Monoclinic Ga3Al3NP5 from first principles

The starting structure is that of GaP (P6_3mc), with 1/2 of the Ga replaced by Al and 1/6 of the P replaced by N in one ordered arrangement.

How was it computed?
Structure relaxed by PBE in the program VASP. Also run on that structure: the hybrid PBE0@PBE (GPAW). Relaxed separately: the machine-learned potential MACE-MPA-0+D3(BJ).

Computing times, on virtual CPUs of a shared server
Method | k-points | One run
PBE (VASP) | 7×7×3 | not given
r2SCAN (GPAW) | 7×7×3 | 9.8 min on 8 CPUs
PBE0@PBE (GPAW) | 4×4×2 | 4.8 min on 4 CPUs
MACE-MPA-0+D3(BJ) | n/a | under 1 s on 1 CPU
One run is the wall time to compute the 12-atom cell from scratch, at fixed geometry with those k-points, plus any analysis of its bands, orbitals and charges, which differs between methods.

The formation energy's elemental references include orthorhombic P.

What does the calculation predict?
Band gap (eV): PBE gives 0.10, PBE0@PBE gives 1.41
Formation energy (eV/atom): PBE gives −0.454, MACE-MPA-0+D3(BJ) gives −0.462
Volume per atom (Å³): PBE gives 19.12, MACE-MPA-0+D3(BJ) gives 18.50
Bulk modulus (GPa): MACE-MPA-0+D3(BJ) gives 89

The PBE gap is so narrow that the bands may be crossed or inverted.

What is known of its stability?
At 0 K, MACE-MPA-0+D3(BJ) finds no imaginary vibration in a supercell of 24 atoms.

Where are the atoms?
data_Ga3Al3NP5
_symmetry_space_group_name_H-M 'Cm'
_symmetry_Int_Tables_number 8
_cell_length_a 14.01
_cell_length_b 3.787
_cell_length_c 8.995
_cell_angle_alpha 90
_cell_angle_beta 105.93
_cell_angle_gamma 90
loop_
_atom_site_label
_atom_site_fract_x
_atom_site_fract_y
_atom_site_fract_z
N1 0.9903 0 0.352
Al1 0.7184 0 0.95
Al2 0.4444 0 0.8826
Al3 0.0483 0 0.5715
P1 0.592 0 0.0817
P2 0.3224 0 0.0189
P3 0.9365 0 0.7285
P4 0.647 0 0.6723
P5 0.2679 0 0.4018
Ga1 0.7788 0 0.5582
Ga2 0.4072 0 0.2901
Ga3 0.0988 0 0.2403